Relaxed structures: Ba2InO3Br

Biaxial strain was applied to Ba2InO3Br in the (001) plane. Positive strain is tensile. The atoms and the rest of the lattice relaxed, so that the only stress is the imposed one.

Ba2InO3Br (P4/nmm), relaxed in r2SCAN (our DFT code):
{"group": "P4/nmm", "origin": 2, "cell": {"a": 4.261, "c": 15.61}, "sites": [["Ba", "2c", 0.25, 0.25, 0.6626], ["Ba", "2c", 0.25, 0.25, 0.9088], ["Br", "2c", 0.25, 0.25, 0.4222], ["In", "2c", 0.25, 0.25, 0.2053], ["O", "2c", 0.25, 0.25, 0.0716], ["O", "4f", 0.25, 0.75, 0.2276]]}

Ba2InO3Br (P4/nmm), relaxed in r2SCAN+D3(BJ) (our DFT code):
{"group": "P4/nmm", "origin": 2, "cell": {"a": 4.248, "c": 15.449}, "sites": [["Ba", "2c", 0.25, 0.25, 0.6602], ["Ba", "2c", 0.25, 0.25, 0.9082], ["Br", "2c", 0.25, 0.25, 0.4243], ["In", "2c", 0.25, 0.25, 0.2069], ["O", "2c", 0.25, 0.25, 0.0719], ["O", "4f", 0.25, 0.75, 0.2293]]}

Ba2InO3Br (P4/nmm), relaxed in PBEsol+D3(BJ) (SIESTA):
{"group": "P4/nmm", "origin": 2, "cell": {"a": 4.234, "c": 15.06}, "sites": [["Ba", "2c", 0.25, 0.25, 0.6549], ["Ba", "2c", 0.25, 0.25, 0.9056], ["Br", "2c", 0.25, 0.25, 0.4278], ["In", "2c", 0.25, 0.25, 0.2104], ["O", "2c", 0.25, 0.25, 0.0714], ["O", "4f", 0.25, 0.75, 0.2344]]}

Ba2InO3Br (P4/nmm), -2% biaxial strain in the (001) plane, relaxed in r2SCAN (our DFT code):
{"group": "P4/nmm", "origin": 2, "cell": {"a": 4.175, "c": 16.008}, "sites": [["Ba", "2c", 0.25, 0.25, 0.665], ["Ba", "2c", 0.25, 0.25, 0.9104], ["Br", "2c", 0.25, 0.25, 0.4219], ["In", "2c", 0.25, 0.25, 0.2021], ["O", "2c", 0.25, 0.25, 0.0709], ["O", "4f", 0.25, 0.75, 0.2258]]}

Ba2InO3Br (P4/nmm), -2% biaxial strain in the (001) plane, relaxed in PBEsol (our DFT code):
{"group": "P4/nmm", "origin": 2, "cell": {"a": 4.155, "c": 15.668}, "sites": [["Ba", "2c", 0.25, 0.25, 0.6615], ["Ba", "2c", 0.25, 0.25, 0.9092], ["Br", "2c", 0.25, 0.25, 0.4242], ["In", "2c", 0.25, 0.25, 0.2043], ["O", "2c", 0.25, 0.25, 0.0703], ["O", "4f", 0.25, 0.75, 0.2289]]}

Ba2InO3Br (P4/nmm), -2% biaxial strain in the (001) plane, relaxed in r2SCAN+D3(BJ) (our DFT code):
{"group": "P4/nmm", "origin": 2, "cell": {"a": 4.163, "c": 15.799}, "sites": [["Ba", "2c", 0.25, 0.25, 0.6618], ["Ba", "2c", 0.25, 0.25, 0.9095], ["Br", "2c", 0.25, 0.25, 0.4248], ["In", "2c", 0.25, 0.25, 0.2041], ["O", "2c", 0.25, 0.25, 0.0714], ["O", "4f", 0.25, 0.75, 0.228]]}

Ba2InO3Br (P4/nmm), -2% biaxial strain in the (001) plane, relaxed in PBEsol+D3(BJ) (SIESTA):
{"group": "P4/nmm", "origin": 2, "cell": {"a": 4.15, "c": 15.347}, "sites": [["Ba", "2c", 0.25, 0.25, 0.6554], ["Ba", "2c", 0.25, 0.25, 0.9068], ["Br", "2c", 0.25, 0.25, 0.4293], ["In", "2c", 0.25, 0.25, 0.208], ["O", "2c", 0.25, 0.25, 0.0709], ["O", "4f", 0.25, 0.75, 0.2338]]}

Ba2InO3Br (P4/nmm), -1% biaxial strain in the (001) plane, relaxed in r2SCAN (our DFT code):
{"group": "P4/nmm", "origin": 2, "cell": {"a": 4.218, "c": 15.802}, "sites": [["Ba", "2c", 0.25, 0.25, 0.6637], ["Ba", "2c", 0.25, 0.25, 0.9096], ["Br", "2c", 0.25, 0.25, 0.4221], ["In", "2c", 0.25, 0.25, 0.2038], ["O", "2c", 0.25, 0.25, 0.0713], ["O", "4f", 0.25, 0.75, 0.2268]]}

Ba2InO3Br (P4/nmm), -1% biaxial strain in the (001) plane, relaxed in PBEsol (our DFT code):
{"group": "P4/nmm", "origin": 2, "cell": {"a": 4.197, "c": 15.479}, "sites": [["Ba", "2c", 0.25, 0.25, 0.6606], ["Ba", "2c", 0.25, 0.25, 0.9084], ["Br", "2c", 0.25, 0.25, 0.424], ["In", "2c", 0.25, 0.25, 0.2059], ["O", "2c", 0.25, 0.25, 0.0707], ["O", "4f", 0.25, 0.75, 0.2297]]}

Ba2InO3Br (P4/nmm), -1% biaxial strain in the (001) plane, relaxed in r2SCAN+D3(BJ) (our DFT code):
{"group": "P4/nmm", "origin": 2, "cell": {"a": 4.206, "c": 15.616}, "sites": [["Ba", "2c", 0.25, 0.25, 0.6609], ["Ba", "2c", 0.25, 0.25, 0.9088], ["Br", "2c", 0.25, 0.25, 0.4246], ["In", "2c", 0.25, 0.25, 0.2056], ["O", "2c", 0.25, 0.25, 0.0717], ["O", "4f", 0.25, 0.75, 0.2287]]}

Ba2InO3Br (P4/nmm), -1% biaxial strain in the (001) plane, relaxed in PBEsol+D3(BJ) (SIESTA):
{"group": "P4/nmm", "origin": 2, "cell": {"a": 4.192, "c": 15.202}, "sites": [["Ba", "2c", 0.25, 0.25, 0.6552], ["Ba", "2c", 0.25, 0.25, 0.9062], ["Br", "2c", 0.25, 0.25, 0.4285], ["In", "2c", 0.25, 0.25, 0.2092], ["O", "2c", 0.25, 0.25, 0.0711], ["O", "4f", 0.25, 0.75, 0.2341]]}

Ba2InO3Br (P4/nmm), +1% biaxial strain in the (001) plane, relaxed in r2SCAN (our DFT code):
{"group": "P4/nmm", "origin": 2, "cell": {"a": 4.303, "c": 15.443}, "sites": [["Ba", "2c", 0.25, 0.25, 0.6619], ["Ba", "2c", 0.25, 0.25, 0.9082], ["Br", "2c", 0.25, 0.25, 0.422], ["In", "2c", 0.25, 0.25, 0.2066], ["O", "2c", 0.25, 0.25, 0.0719], ["O", "4f", 0.25, 0.75, 0.2283]]}

Ba2InO3Br (P4/nmm), +1% biaxial strain in the (001) plane, relaxed in PBEsol (our DFT code):
{"group": "P4/nmm", "origin": 2, "cell": {"a": 4.282, "c": 15.152}, "sites": [["Ba", "2c", 0.25, 0.25, 0.6595], ["Ba", "2c", 0.25, 0.25, 0.9071], ["Br", "2c", 0.25, 0.25, 0.4233], ["In", "2c", 0.25, 0.25, 0.2086], ["O", "2c", 0.25, 0.25, 0.0712], ["O", "4f", 0.25, 0.75, 0.2308]]}

Ba2InO3Br (P4/nmm), +1% biaxial strain in the (001) plane, relaxed in r2SCAN+D3(BJ) (our DFT code):
{"group": "P4/nmm", "origin": 2, "cell": {"a": 4.291, "c": 15.295}, "sites": [["Ba", "2c", 0.25, 0.25, 0.6597], ["Ba", "2c", 0.25, 0.25, 0.9076], ["Br", "2c", 0.25, 0.25, 0.4238], ["In", "2c", 0.25, 0.25, 0.208], ["O", "2c", 0.25, 0.25, 0.0722], ["O", "4f", 0.25, 0.75, 0.2298]]}

Ba2InO3Br (P4/nmm), +1% biaxial strain in the (001) plane, relaxed in PBEsol+D3(BJ) (SIESTA):
{"group": "P4/nmm", "origin": 2, "cell": {"a": 4.277, "c": 14.931}, "sites": [["Ba", "2c", 0.25, 0.25, 0.6549], ["Ba", "2c", 0.25, 0.25, 0.9051], ["Br", "2c", 0.25, 0.25, 0.4269], ["In", "2c", 0.25, 0.25, 0.2114], ["O", "2c", 0.25, 0.25, 0.0716], ["O", "4f", 0.25, 0.75, 0.2346]]}

Ba2InO3Br (P4/nmm), +2% biaxial strain in the (001) plane, relaxed in r2SCAN (our DFT code):
{"group": "P4/nmm", "origin": 2, "cell": {"a": 4.346, "c": 15.29}, "sites": [["Ba", "2c", 0.25, 0.25, 0.6613], ["Ba", "2c", 0.25, 0.25, 0.9075], ["Br", "2c", 0.25, 0.25, 0.4217], ["In", "2c", 0.25, 0.25, 0.2077], ["O", "2c", 0.25, 0.25, 0.072], ["O", "4f", 0.25, 0.75, 0.2289]]}

Ba2InO3Br (P4/nmm), +2% biaxial strain in the (001) plane, relaxed in PBEsol (our DFT code):
{"group": "P4/nmm", "origin": 2, "cell": {"a": 4.324, "c": 15.009}, "sites": [["Ba", "2c", 0.25, 0.25, 0.6593], ["Ba", "2c", 0.25, 0.25, 0.9065], ["Br", "2c", 0.25, 0.25, 0.4229], ["In", "2c", 0.25, 0.25, 0.2097], ["O", "2c", 0.25, 0.25, 0.0713], ["O", "4f", 0.25, 0.75, 0.2312]]}

Ba2InO3Br (P4/nmm), +2% biaxial strain in the (001) plane, relaxed in r2SCAN+D3(BJ) (our DFT code):
{"group": "P4/nmm", "origin": 2, "cell": {"a": 4.333, "c": 15.151}, "sites": [["Ba", "2c", 0.25, 0.25, 0.6594], ["Ba", "2c", 0.25, 0.25, 0.907], ["Br", "2c", 0.25, 0.25, 0.4234], ["In", "2c", 0.25, 0.25, 0.2091], ["O", "2c", 0.25, 0.25, 0.0723], ["O", "4f", 0.25, 0.75, 0.2303]]}

Ba2InO3Br (P4/nmm), +2% biaxial strain in the (001) plane, relaxed in PBEsol+D3(BJ) (SIESTA):
{"group": "P4/nmm", "origin": 2, "cell": {"a": 4.319, "c": 14.81}, "sites": [["Ba", "2c", 0.25, 0.25, 0.655], ["Ba", "2c", 0.25, 0.25, 0.9046], ["Br", "2c", 0.25, 0.25, 0.4263], ["In", "2c", 0.25, 0.25, 0.2124], ["O", "2c", 0.25, 0.25, 0.0717], ["O", "4f", 0.25, 0.75, 0.2348]]}

Ba2InO3Br (P4/nmm), +2% biaxial strain in the (001) plane, other dimensions held, relaxed in r2SCAN (our DFT code):
{"group": "P4/nmm", "origin": 2, "cell": {"a": 4.346, "c": 15.612}, "sites": [["Ba", "2c", 0.25, 0.25, 0.6661], ["Ba", "2c", 0.25, 0.25, 0.909], ["Br", "2c", 0.25, 0.25, 0.4174], ["In", "2c", 0.25, 0.25, 0.2044], ["O", "2c", 0.25, 0.25, 0.0712], ["O", "4f", 0.25, 0.75, 0.2255]]}

Ba2InO3Br (P4/nmm), +2% biaxial strain in the (001) plane, other dimensions held, relaxed in PBEsol (our DFT code):
{"group": "P4/nmm", "origin": 2, "cell": {"a": 4.324, "c": 15.314}, "sites": [["Ba", "2c", 0.25, 0.25, 0.6636], ["Ba", "2c", 0.25, 0.25, 0.908], ["Br", "2c", 0.25, 0.25, 0.419], ["In", "2c", 0.25, 0.25, 0.2065], ["O", "2c", 0.25, 0.25, 0.0706], ["O", "4f", 0.25, 0.75, 0.2281]]}

Ba2InO3Br (P4/nmm), +2% biaxial strain in the (001) plane, other dimensions held, relaxed in r2SCAN+D3(BJ) (our DFT code):
{"group": "P4/nmm", "origin": 2, "cell": {"a": 4.333, "c": 15.445}, "sites": [["Ba", "2c", 0.25, 0.25, 0.663], ["Ba", "2c", 0.25, 0.25, 0.9083], ["Br", "2c", 0.25, 0.25, 0.4204], ["In", "2c", 0.25, 0.25, 0.2063], ["O", "2c", 0.25, 0.25, 0.0717], ["O", "4f", 0.25, 0.75, 0.2276]]}

Ba2InO3Br (P4/nmm), +2% biaxial strain in the (001) plane, other dimensions held, relaxed in PBEsol+D3(BJ) (SIESTA):
{"group": "P4/nmm", "origin": 2, "cell": {"a": 4.319, "c": 15.063}, "sites": [["Ba", "2c", 0.25, 0.25, 0.6571], ["Ba", "2c", 0.25, 0.25, 0.9055], ["Br", "2c", 0.25, 0.25, 0.4251], ["In", "2c", 0.25, 0.25, 0.2102], ["O", "2c", 0.25, 0.25, 0.0714], ["O", "4f", 0.25, 0.75, 0.233]]}
